Relaxed structures: PbSnP2

In PbSnP2, a fraction x of the Sn atoms was replaced by Ge. Every composition used one cell of 12 atoms with 3 of these sites, and the atoms and the lattice relaxed.

PbSnP2 (P3m1), relaxed in r2SCAN+D3(BJ) (VASP):
{"group": "P3m1", "cell": {"a": 3.991, "c": 8.856}, "sites": [["P", "1a", 0, 0, 0.8203], ["P", "1b", "1/3", "2/3", 0.4149], ["Pb", "1b", "1/3", "2/3", 0.9754], ["Sn", "1a", 0, 0, 0.5394]]}

PbSnP2 (P3m1), relaxed in LDA (CP2K):
{"group": "P3m1", "cell": {"a": 3.925, "c": 8.691}, "sites": [["P", "1a", 0, 0, 0.8239], ["P", "1c", "2/3", "1/3", 0.4105], ["Pb", "1c", "2/3", "1/3", 0.9765], ["Sn", "1a", 0, 0, 0.5391]]}

Pb3Sn2GeP6 (P31m), unstable to distortion according to a learned potential, relaxed in PBE+D3(BJ) (VASP):
{"group": "P31m", "cell": {"a": 6.818, "c": 8.637}, "sites": [["Ge", "1a", 0, 0, 0.5364], ["P", "1a", 0, 0, 0.8036], ["P", "2b", "1/3", "2/3", 0.8265], ["P", "3c", 0, 0.6868, 0.4121], ["Pb", "3c", 0, 0.6777, 0.9817], ["Sn", "2b", "1/3", "2/3", 0.5378]]}

Pb3Sn2GeP6 (P31m), unstable to distortion according to a learned potential, relaxed in LDA (CP2K):
{"group": "P31m", "cell": {"a": 6.699, "c": 8.647}, "sites": [["Ge", "1a", 0, 0, 0.5404], ["P", "1a", 0, 0, 0.8058], ["P", "2b", "1/3", "2/3", 0.8256], ["P", "3c", 0, 0.6871, 0.4159], ["Pb", "3c", 0, 0.6763, 0.975], ["Sn", "2b", "1/3", "2/3", 0.5399]]}

Pb3SnGe2P6 (P31m), unstable to distortion according to a learned potential, relaxed in PBE+D3(BJ) (VASP):
{"group": "P31m", "cell": {"a": 6.705, "c": 8.583}, "sites": [["Ge", "2b", "1/3", "2/3", 0.463], ["P", "1a", 0, 0, 0.1688], ["P", "2b", "1/3", "2/3", 0.1947], ["P", "3c", 0, 0.3533, 0.5833], ["Pb", "3c", 0, 0.3463, 0.0187], ["Sn", "1a", 0, 0, 0.4595]]}

Pb3SnGe2P6 (P31m), unstable to distortion according to a learned potential, relaxed in LDA (CP2K):
{"group": "P31m", "cell": {"a": 6.601, "c": 8.601}, "sites": [["Ge", "2b", "1/3", "2/3", 0.4588], ["P", "1a", 0, 0, 0.1721], ["P", "2b", "1/3", "2/3", 0.1926], ["P", "3c", 0, 0.6458, 0.5792], ["Pb", "3c", 0, 0.6565, 0.0262], ["Sn", "1a", 0, 0, 0.4591]]}

PbGeP2 (P3m1), relaxed in r2SCAN+D3(BJ) (VASP):
{"group": "P3m1", "cell": {"a": 3.801, "c": 8.685}, "sites": [["Ge", "1a", 0, 0, 0.5421], ["P", "1a", 0, 0, 0.806], ["P", "1c", "2/3", "1/3", 0.4283], ["Pb", "1c", "2/3", "1/3", 0.9736]]}

PbGeP2 (P3m1), relaxed in PBE+D3(BJ) (VASP):
{"group": "P3m1", "cell": {"a": 3.811, "c": 8.537}, "sites": [["Ge", "1a", 0, 0, 0.4608], ["P", "1a", 0, 0, 0.1912], ["P", "1c", "2/3", "1/3", 0.5787], ["Pb", "1c", "2/3", "1/3", 0.0192]]}

PbGeP2 (P3m1), relaxed in LDA (CP2K):
{"group": "P3m1", "cell": {"a": 3.756, "c": 8.556}, "sites": [["Ge", "1a", 0, 0, 0.5423], ["P", "1a", 0, 0, 0.8095], ["P", "1b", "1/3", "2/3", 0.4253], ["Pb", "1b", "1/3", "2/3", 0.9729]]}
